Relaxed structures: Li7Sn2

A uniaxial stress strained Li7Sn2 along [010]. Positive strain is tensile. The atoms and the rest of the lattice relaxed, so that the only stress is the imposed one.

Li7Sn2 (Cmmm), relaxed in r2SCAN (VASP):
{"group": "Cmmm", "cell": {"a": 9.764, "b": 13.755, "c": 4.693}, "sites": [["Li", "2a", 0, 0, 0], ["Li", "2c", 0, 0.5, 0.5], ["Li", "4g", 0.1562, 0.5, 0], ["Li", "4j", 0, 0.1746, 0.5], ["Li", "8p", 0.1852, 0.1575, 0], ["Li", "8q", 0.159, 0.3401, 0.5], ["Sn", "4h", 0.1616, 0, 0.5], ["Sn", "4i", 0, 0.3186, 0]]}

Li7Sn2 (Cmmm), relaxed in r2SCAN+rVV10 (VASP):
{"group": "Cmmm", "cell": {"a": 9.786, "b": 13.805, "c": 4.711}, "sites": [["Li", "2a", 0, 0, 0], ["Li", "2c", 0, 0.5, 0.5], ["Li", "4g", 0.1565, 0.5, 0], ["Li", "4j", 0, 0.174, 0.5], ["Li", "8p", 0.1856, 0.1578, 0], ["Li", "8q", 0.1583, 0.3396, 0.5], ["Sn", "4h", 0.1618, 0, 0.5], ["Sn", "4i", 0, 0.3185, 0]]}

Li7Sn2 (Cmmm), relaxed in rev-vdW-DF2 (CP2K):
{"group": "Cmmm", "cell": {"a": 9.9, "b": 13.829, "c": 4.707}, "sites": [["Li", "2a", 0, 0, 0], ["Li", "2c", 0, 0.5, 0.5], ["Li", "4g", 0.1552, 0.5, 0], ["Li", "4j", 0, 0.172, 0.5], ["Li", "8p", 0.184, 0.1581, 0], ["Li", "8q", 0.1589, 0.3385, 0.5], ["Sn", "4h", 0.1669, 0, 0.5], ["Sn", "4i", 0, 0.3183, 0]]}

Li7Sn2 (Cmmm), +0.5% uniaxial strain along [010], relaxed in r2SCAN (VASP):
{"group": "Cmmm", "cell": {"a": 9.741, "b": 13.832, "c": 4.698}, "sites": [["Li", "2a", 0, 0, 0], ["Li", "2c", 0, 0.5, 0.5], ["Li", "4g", 0.1564, 0.5, 0], ["Li", "4j", 0, 0.1746, 0.5], ["Li", "8p", 0.1851, 0.1581, 0], ["Li", "8q", 0.1588, 0.3403, 0.5], ["Sn", "4h", 0.1615, 0, 0.5], ["Sn", "4i", 0, 0.3187, 0]]}

Li7Sn2 (Cmmm), +0.5% uniaxial strain along [010], relaxed in PBEsol (VASP):
{"group": "Cmmm", "cell": {"a": 9.697, "b": 13.743, "c": 4.66}, "sites": [["Li", "2a", 0, 0, 0], ["Li", "2c", 0, 0.5, 0.5], ["Li", "4g", 0.1559, 0.5, 0], ["Li", "4j", 0, 0.1734, 0.5], ["Li", "8p", 0.1848, 0.1579, 0], ["Li", "8q", 0.1594, 0.3391, 0.5], ["Sn", "4h", 0.1632, 0, 0.5], ["Sn", "4i", 0, 0.319, 0]]}

Li7Sn2 (Cmmm), +0.5% uniaxial strain along [010], relaxed in r2SCAN+rVV10 (VASP):
{"group": "Cmmm", "cell": {"a": 9.765, "b": 13.872, "c": 4.715}, "sites": [["Li", "2a", 0, 0, 0], ["Li", "2c", 0, 0.5, 0.5], ["Li", "4g", 0.1565, 0.5, 0], ["Li", "4j", 0, 0.1738, 0.5], ["Li", "8p", 0.1859, 0.158, 0], ["Li", "8q", 0.1582, 0.3398, 0.5], ["Sn", "4h", 0.1618, 0, 0.5], ["Sn", "4i", 0, 0.3184, 0]]}

Li7Sn2 (Cmmm), +0.5% uniaxial strain along [010], relaxed in rev-vdW-DF2 (CP2K):
{"group": "Cmmm", "cell": {"a": 9.878, "b": 13.897, "c": 4.713}, "sites": [["Li", "2a", 0, 0, 0], ["Li", "2c", 0, 0.5, 0.5], ["Li", "4g", 0.1545, 0.5, 0], ["Li", "4j", 0, 0.1713, 0.5], ["Li", "8p", 0.1845, 0.158, 0], ["Li", "8q", 0.1587, 0.3383, 0.5], ["Sn", "4h", 0.1673, 0, 0.5], ["Sn", "4i", 0, 0.3179, 0]]}

Li7Sn2 (Cmmm), +1% uniaxial strain along [010], relaxed in r2SCAN (VASP):
{"group": "Cmmm", "cell": {"a": 9.746, "b": 13.901, "c": 4.701}, "sites": [["Li", "2a", 0, 0, 0], ["Li", "2c", 0, 0.5, 0.5], ["Li", "4g", 0.1561, 0.5, 0], ["Li", "4j", 0, 0.1734, 0.5], ["Li", "8p", 0.1861, 0.1586, 0], ["Li", "8q", 0.1566, 0.3411, 0.5], ["Sn", "4h", 0.1623, 0, 0.5], ["Sn", "4i", 0, 0.3186, 0]]}

Li7Sn2 (Cmmm), +1% uniaxial strain along [010], relaxed in PBEsol (VASP):
{"group": "Cmmm", "cell": {"a": 9.678, "b": 13.812, "c": 4.664}, "sites": [["Li", "2a", 0, 0, 0], ["Li", "2c", 0, 0.5, 0.5], ["Li", "4g", 0.1562, 0.5, 0], ["Li", "4j", 0, 0.1734, 0.5], ["Li", "8p", 0.1849, 0.1582, 0], ["Li", "8q", 0.1594, 0.3393, 0.5], ["Sn", "4h", 0.1631, 0, 0.5], ["Sn", "4i", 0, 0.319, 0]]}

Li7Sn2 (Cmmm), +1% uniaxial strain along [010], relaxed in r2SCAN+rVV10 (VASP):
{"group": "Cmmm", "cell": {"a": 9.75, "b": 13.941, "c": 4.718}, "sites": [["Li", "2a", 0, 0, 0], ["Li", "2c", 0, 0.5, 0.5], ["Li", "4g", 0.1568, 0.5, 0], ["Li", "4j", 0, 0.1738, 0.5], ["Li", "8p", 0.1859, 0.1581, 0], ["Li", "8q", 0.1582, 0.3399, 0.5], ["Sn", "4h", 0.1618, 0, 0.5], ["Sn", "4i", 0, 0.3183, 0]]}

Li7Sn2 (Cmmm), +1% uniaxial strain along [010], relaxed in rev-vdW-DF2 (CP2K):
{"group": "Cmmm", "cell": {"a": 9.86, "b": 13.966, "c": 4.717}, "sites": [["Li", "2a", 0, 0, 0], ["Li", "2c", 0, 0.5, 0.5], ["Li", "4g", 0.155, 0.5, 0], ["Li", "4j", 0, 0.1714, 0.5], ["Li", "8p", 0.1845, 0.1583, 0], ["Li", "8q", 0.1588, 0.3385, 0.5], ["Sn", "4h", 0.1671, 0, 0.5], ["Sn", "4i", 0, 0.3181, 0]]}

Li7Sn2 (Cmmm), +1.5% uniaxial strain along [010], relaxed in r2SCAN (VASP):
{"group": "Cmmm", "cell": {"a": 9.714, "b": 13.97, "c": 4.707}, "sites": [["Li", "2a", 0, 0, 0], ["Li", "2c", 0, 0.5, 0.5], ["Li", "4g", 0.1563, 0.5, 0], ["Li", "4j", 0, 0.1739, 0.5], ["Li", "8p", 0.1864, 0.1591, 0], ["Li", "8q", 0.1574, 0.341, 0.5], ["Sn", "4h", 0.1618, 0, 0.5], ["Sn", "4i", 0, 0.3185, 0]]}

Li7Sn2 (Cmmm), +1.5% uniaxial strain along [010], relaxed in PBEsol (VASP):
{"group": "Cmmm", "cell": {"a": 9.659, "b": 13.88, "c": 4.668}, "sites": [["Li", "2a", 0, 0, 0], ["Li", "2c", 0, 0.5, 0.5], ["Li", "4g", 0.1566, 0.5, 0], ["Li", "4j", 0, 0.1734, 0.5], ["Li", "8p", 0.185, 0.1584, 0], ["Li", "8q", 0.1593, 0.3395, 0.5], ["Sn", "4h", 0.163, 0, 0.5], ["Sn", "4i", 0, 0.319, 0]]}

Li7Sn2 (Cmmm), +1.5% uniaxial strain along [010], relaxed in r2SCAN+rVV10 (VASP):
{"group": "Cmmm", "cell": {"a": 9.729, "b": 14.01, "c": 4.722}, "sites": [["Li", "2a", 0, 0, 0], ["Li", "2c", 0, 0.5, 0.5], ["Li", "4g", 0.1568, 0.5, 0], ["Li", "4j", 0, 0.1736, 0.5], ["Li", "8p", 0.1861, 0.1586, 0], ["Li", "8q", 0.1581, 0.34, 0.5], ["Sn", "4h", 0.1618, 0, 0.5], ["Sn", "4i", 0, 0.3183, 0]]}

Li7Sn2 (Cmmm), +1.5% uniaxial strain along [010], relaxed in rev-vdW-DF2 (CP2K):
{"group": "Cmmm", "cell": {"a": 9.837, "b": 14.036, "c": 4.721}, "sites": [["Li", "2a", 0, 0, 0], ["Li", "2c", 0, 0.5, 0.5], ["Li", "4g", 0.1556, 0.5, 0], ["Li", "4j", 0, 0.1715, 0.5], ["Li", "8p", 0.1846, 0.1586, 0], ["Li", "8q", 0.1588, 0.3387, 0.5], ["Sn", "4h", 0.1671, 0, 0.5], ["Sn", "4i", 0, 0.3181, 0]]}

Li7Sn2 (Cmmm), +1.5% uniaxial strain along [010], other dimensions held, relaxed in r2SCAN (VASP):
{"group": "Cmmm", "cell": {"a": 9.78, "b": 13.97, "c": 4.689}, "sites": [["Li", "2a", 0, 0, 0], ["Li", "2c", 0, 0.5, 0.5], ["Li", "4g", 0.1561, 0.5, 0], ["Li", "4j", 0, 0.1737, 0.5], ["Li", "8p", 0.1858, 0.1588, 0], ["Li", "8q", 0.1573, 0.3409, 0.5], ["Sn", "4h", 0.162, 0, 0.5], ["Sn", "4i", 0, 0.3186, 0]]}

Li7Sn2 (Cmmm), +1.5% uniaxial strain along [010], other dimensions held, relaxed in PBEsol (VASP):
{"group": "Cmmm", "cell": {"a": 9.717, "b": 13.88, "c": 4.656}, "sites": [["Li", "2a", 0, 0, 0], ["Li", "2c", 0, 0.5, 0.5], ["Li", "4g", 0.1566, 0.5, 0], ["Li", "4j", 0, 0.1733, 0.5], ["Li", "8p", 0.1847, 0.1583, 0], ["Li", "8q", 0.1592, 0.3396, 0.5], ["Sn", "4h", 0.1631, 0, 0.5], ["Sn", "4i", 0, 0.3191, 0]]}

Li7Sn2 (Cmmm), +1.5% uniaxial strain along [010], other dimensions held, relaxed in r2SCAN+rVV10 (VASP):
{"group": "Cmmm", "cell": {"a": 9.787, "b": 14.01, "c": 4.712}, "sites": [["Li", "2a", 0, 0, 0], ["Li", "2c", 0, 0.5, 0.5], ["Li", "4g", 0.157, 0.5, 0], ["Li", "4j", 0, 0.1737, 0.5], ["Li", "8p", 0.1857, 0.1582, 0], ["Li", "8q", 0.158, 0.3404, 0.5], ["Sn", "4h", 0.1618, 0, 0.5], ["Sn", "4i", 0, 0.3185, 0]]}

Li7Sn2 (Cmmm), +1.5% uniaxial strain along [010], other dimensions held, relaxed in rev-vdW-DF2 (CP2K):
{"group": "Cmmm", "cell": {"a": 9.898, "b": 14.036, "c": 4.71}, "sites": [["Li", "2a", 0, 0, 0], ["Li", "2c", 0, 0.5, 0.5], ["Li", "4g", 0.1566, 0.5, 0], ["Li", "4j", 0, 0.1716, 0.5], ["Li", "8p", 0.1839, 0.1589, 0], ["Li", "8q", 0.1589, 0.3392, 0.5], ["Sn", "4h", 0.1669, 0, 0.5], ["Sn", "4i", 0, 0.3185, 0]]}
